Relaxed structures: LiNbO3

The amount of Te in LiNbO3 was varied, by putting it in place of one Nb atom in cells of 70, 40 and 20 atoms. In each cell the atoms and the lattice relaxed.

Te substituting for Nb in LiNbO3 (R3c), 7.14% Te, spin-polarized, relaxed in r2SCAN:
{"group": "R3", "cell": {"a": 13.602, "c": 13.904}, "sites": [["Li", "3a", 0, 0, 0.0047], ["Li", "3a", 0, 0, 0.4997], ["Li", "9b", 0.0477, 0.2379, 0.6673], ["Li", "9b", 0.0479, 0.2379, 0.1666], ["Li", "9b", 0.1411, 0.7157, 0.4996], ["Li", "9b", 0.1419, 0.7135, 0.9994], ["Nb", "3a", 0, 0, 0.2815], ["Nb", "9b", 0.0471, 0.2399, 0.9494], ["Nb", "9b", 0.0473, 0.2374, 0.4486], ["Nb", "9b", 0.1424, 0.714, 0.7819], ["Nb", "9b", 0.1438, 0.7142, 0.2821], ["O", "9b", 0.0091, 0.6854, 0.2193], ["O", "9b", 0.0166, 0.3352, 0.0521], ["O", "9b", 0.0298, 0.8956, 0.2187], ["O", "9b", 0.0335, 0.5547, 0.0522], ["O", "9b", 0.0459, 0.5859, 0.3856], ["O", "9b", 0.0541, 0.9173, 0.8874], ["O", "9b", 0.0571, 0.8963, 0.5514], ["O", "9b", 0.0637, 0.5737, 0.7191], ["O", "9b", 0.1253, 0.3719, 0.5518], ["O", "9b", 0.1286, 0.0316, 0.3854], ["O", "9b", 0.1434, 0.0605, 0.7179], ["O", "9b", 0.1512, 0.3988, 0.2185], ["O", "9b", 0.1519, 0.373, 0.8858], ["O", "9b", 0.1596, 0.0498, 0.0526], ["Te", "3a", 0, 0, 0.7859]]}

Te substituting for Nb in LiNbO3 (R3c), 7.14% Te, spin-polarized, relaxed in PBEsol:
{"group": "R3", "cell": {"a": 13.598, "c": 13.839}, "sites": [["Li", "3a", 0, 0, 0.5003], ["Li", "3a", 0, 0, 0.9931], ["Li", "9b", 0.0469, 0.8084, 0.6671], ["Li", "9b", 0.0493, 0.8075, 0.1667], ["Li", "9b", 0.1429, 0.4285, 0.999], ["Li", "9b", 0.1432, 0.4289, 0.4997], ["Nb", "3a", 0, 0, 0.7179], ["Nb", "9b", 0.0472, 0.8086, 0.8839], ["Nb", "9b", 0.0478, 0.8111, 0.3835], ["Nb", "9b", 0.1404, 0.427, 0.7164], ["Nb", "9b", 0.1435, 0.4296, 0.2175], ["O", "9b", 0.0021, 0.3508, 0.2819], ["O", "9b", 0.0199, 0.6764, 0.4477], ["O", "9b", 0.0311, 0.128, 0.6151], ["O", "9b", 0.038, 0.4578, 0.782], ["O", "9b", 0.0388, 0.4855, 0.4479], ["O", "9b", 0.0499, 0.1606, 0.9475], ["O", "9b", 0.0619, 0.1457, 0.2819], ["O", "9b", 0.066, 0.4848, 0.1156], ["O", "9b", 0.1259, 0.7468, 0.9483], ["O", "9b", 0.1338, 0.1047, 0.7819], ["O", "9b", 0.1356, 0.0816, 0.113], ["O", "9b", 0.1458, 0.7788, 0.2817], ["O", "9b", 0.1575, 0.7594, 0.615], ["O", "9b", 0.1613, 0.1039, 0.4488], ["Te", "3a", 0, 0, 0.2125]]}

Te substituting for Nb in LiNbO3 (R3c), 7.14% Te, spin-polarized, relaxed in HSE06:
{"group": "R3", "cell": {"a": 13.589, "c": 13.866}, "sites": [["Li", "3a", 0, 0, 0.5001], ["Li", "3a", 0, 0, 0.9949], ["Li", "9b", 0.0467, 0.8085, 0.6669], ["Li", "9b", 0.049, 0.8077, 0.1666], ["Li", "9b", 0.1432, 0.429, 0.999], ["Li", "9b", 0.1434, 0.4288, 0.4998], ["Nb", "3a", 0, 0, 0.7186], ["Nb", "9b", 0.0474, 0.8091, 0.8849], ["Nb", "9b", 0.0475, 0.8104, 0.3847], ["Nb", "9b", 0.1407, 0.4267, 0.7174], ["Nb", "9b", 0.1432, 0.4292, 0.2182], ["O", "9b", 0.0026, 0.3515, 0.2812], ["O", "9b", 0.0201, 0.6769, 0.4474], ["O", "9b", 0.0299, 0.1278, 0.6147], ["O", "9b", 0.0385, 0.4572, 0.7817], ["O", "9b", 0.0387, 0.4855, 0.4475], ["O", "9b", 0.0506, 0.161, 0.9475], ["O", "9b", 0.0609, 0.1423, 0.2826], ["O", "9b", 0.0668, 0.4858, 0.1149], ["O", "9b", 0.1251, 0.7467, 0.9478], ["O", "9b", 0.133, 0.1045, 0.7814], ["O", "9b", 0.1372, 0.0818, 0.1125], ["O", "9b", 0.1462, 0.7802, 0.2812], ["O", "9b", 0.1574, 0.759, 0.614], ["O", "9b", 0.1623, 0.1051, 0.4487], ["Te", "3a", 0, 0, 0.2143]]}

Te substituting for Nb in LiNbO3 (R3c), 12.5% Te, spin-polarized, relaxed in r2SCAN:
{"group": "R3", "cell": {"a": 10.286, "c": 13.898}, "sites": [["Li", "3a", 0, 0, 0.0054], ["Li", "3a", 0, 0, 0.4982], ["Li", "9b", 0.0014, 0.5002, 0.0004], ["Li", "9b", 0.168, 0.8311, 0.8337], ["Nb", "3a", 0, 0, 0.2817], ["Nb", "9b", 0.0002, 0.5008, 0.7812], ["Nb", "9b", 0.0067, 0.5044, 0.2837], ["O", "9b", 0.0203, 0.8461, 0.718], ["O", "9b", 0.0217, 0.351, 0.7184], ["O", "9b", 0.0219, 0.671, 0.2178], ["O", "9b", 0.0235, 0.1721, 0.2185], ["O", "9b", 0.1499, 0.672, 0.7188], ["O", "9b", 0.1509, 0.4784, 0.2183], ["O", "9b", 0.1613, 0.144, 0.3849], ["O", "9b", 0.1642, 0.0152, 0.886], ["Te", "3a", 0, 0, 0.7899]]}

Te substituting for Nb in LiNbO3 (R3c), 12.5% Te, spin-polarized, relaxed in PBEsol:
{"group": "R3", "cell": {"a": 10.286, "c": 13.846}, "sites": [["Li", "3a", 0, 0, 0.0065], ["Li", "3a", 0, 0, 0.4988], ["Li", "9b", 0.0018, 0.5002, 0.0007], ["Li", "9b", 0.1684, 0.8307, 0.8341], ["Nb", "3a", 0, 0, 0.2825], ["Nb", "9b", 0.0002, 0.5008, 0.782], ["Nb", "9b", 0.0065, 0.5044, 0.2844], ["O", "9b", 0.0206, 0.8449, 0.7175], ["O", "9b", 0.0225, 0.6707, 0.217], ["O", "9b", 0.0229, 0.3518, 0.7181], ["O", "9b", 0.0249, 0.1723, 0.2181], ["O", "9b", 0.1492, 0.6719, 0.7183], ["O", "9b", 0.1499, 0.4772, 0.218], ["O", "9b", 0.1611, 0.1428, 0.3844], ["O", "9b", 0.1642, 0.0151, 0.8861], ["Te", "3a", 0, 0, 0.7906]]}

Te substituting for Nb in LiNbO3 (R3c), 25% Te, spin-polarized, relaxed in r2SCAN:
20
Lattice="2.5746 -4.4593 0 -5.1492 0 0 -2.5746 1.4864 -9.2851" pbc="T T T"
Li 0 -2.973 -9.183
O -3.227 -3.018 -8.558
O -0.922 -1.286 -8.558
O -3.575 -0.156 -8.558
Nb -2.575 -1.486 -7.663
Li -5.149 0 -6.932
O -1.644 -2.765 -6.257
O -4.147 -1.653 -6.257
O -1.932 -0.041 -6.257
Nb 0 -2.973 -5.353
Li -2.575 -1.486 -4.636
O -3.566 -3.092 -3.94
O -0.689 -1.542 -3.94
O -3.469 0.175 -3.94
Te -5.149 0 -2.99
Li 0 -2.973 -2.377
O -1.858 -2.984 -1.599
O -4.23 -1.358 -1.599
O -1.636 -0.117 -1.599
Nb -2.575 -1.486 -0.678

Te substituting for Nb in LiNbO3 (R3c), 25% Te, spin-polarized, relaxed in PBEsol:
20
Lattice="2.575 -4.46 0 -5.1499 0 0 -2.575 1.4867 -9.2459" pbc="T T T"
Li 0 -2.973 -9.125
O -3.215 -3.021 -8.53
O -0.926 -1.274 -8.53
O -3.583 -0.165 -8.53
Nb -2.575 -1.487 -7.617
Li -5.15 0 -6.9
O -1.64 -2.756 -6.241
O -4.142 -1.662 -6.241
O -1.943 -0.042 -6.241
Nb 0 -2.973 -5.316
Li -2.575 -1.487 -4.616
O -3.575 -3.079 -3.931
O -0.696 -1.556 -3.931
O -3.454 0.175 -3.931
Te -5.15 0 -2.969
Li 0 -2.973 -2.36
O -1.865 -2.987 -1.593
O -4.23 -1.351 -1.593
O -1.63 -0.121 -1.593
Nb -2.575 -1.487 -0.662

Te substituting for Nb in LiNbO3 (R3c), 25% Te, spin-polarized, relaxed in HSE06:
20
Lattice="2.5728 -4.4562 0 -5.1456 0 0 -2.5728 1.4854 -9.2969" pbc="T T T"
Li 0 -2.971 -9.229
O -3.206 -3.013 -8.56
O -0.933 -1.27 -8.56
O -3.579 -0.173 -8.56
Nb -2.573 -1.485 -7.686
Li -5.146 0 -6.964
O -1.632 -2.753 -6.263
O -4.141 -1.667 -6.263
O -1.946 -0.037 -6.263
Nb 0 -2.971 -5.384
Li -2.573 -1.485 -4.646
O -3.569 -3.104 -3.949
O -0.673 -1.539 -3.949
O -3.477 0.186 -3.949
Te -5.146 0 -3.02
Li 0 -2.971 -2.361
O -1.867 -2.983 -1.568
O -4.223 -1.348 -1.568
O -1.628 -0.125 -1.568
Nb -2.573 -1.485 -0.691
